Cs2BaSnI6 (P4/m)

Cs2BaSnI6 was derived from Cs2PbSnI6 (P4/m; itself made from CsSnI3 by substitution) by replacing Pb by Ba.

Method
The geometry is from PBEsol (Quantum ESPRESSO, 60 Ry cutoff) under symmetry constraints. Single-point runs followed with G0W0@PBE (VASP). Values from the machine-learned potential PET-OMat-S follow a separate relaxation.

Computing times, on virtual CPUs of a shared server
Method | k-points | One run
PBEsol (Quantum ESPRESSO) | 3×3×4 | 2.8 min on 8 CPUs
r2SCAN (VASP) | 3×3×4 | not given
HSE06@PBE (GPAW) | 2×2×2 | not given
G0W0@PBE (VASP) | 1×1×2 | not given
PET-OMat-S | n/a | under 1 s on 1 CPU
One run is the wall time to compute the 10-atom cell from scratch, at fixed geometry with those k-points, plus any analysis of its bands, orbitals and charges, which differs between methods.

A machine-learned potential finds that this structure, once disturbed, distorts and gains at least 16 meV per atom. The G0W0@PBE k-mesh misses a band edge, which was reached by a step of 0.15 eV along the PBEsol bands. Spin-orbit coupling is left out of the properties listed below, though the crystal holds I. The formation energy's elemental references include the I2 molecule.

Structure
The crystal is tetragonal (P4/m). Its primitive cell in extended XYZ format, in Å:
10
Lattice="-8.7054 0 0 0 -8.7054 0 0 0 6.5343" pbc="T T T"
Sn -4.353 -4.353 3.267
I -7.133 -5.742 3.267
I -5.742 -1.572 3.267
I -4.353 -4.353 0
I 0 0 0
I -1.572 -2.963 3.267
I -2.963 -7.133 3.267
Cs 0 -4.353 0
Cs -4.353 0 0
Ba 0 0 3.267

Stability
At 0 K, PET-OMat-S finds it unstable, with imaginary vibration at the zone centre (down to 69i cm⁻¹).

Properties
Method | Band gap (eV) | Formation energy (eV/atom) | Volume per atom (Å³) | Bulk modulus (GPa)
PBEsol | 1.51 | −1.479 | 49.52 | n/a
G0W0@PBE | 2.67 | n/a | n/a | n/a
PET-OMat-S | n/a | −1.437 | 53.63 | 13

In PBEsol the gap is indirect; the valence edge is mainly I p and Sn s; the conduction edge is mainly Sn p.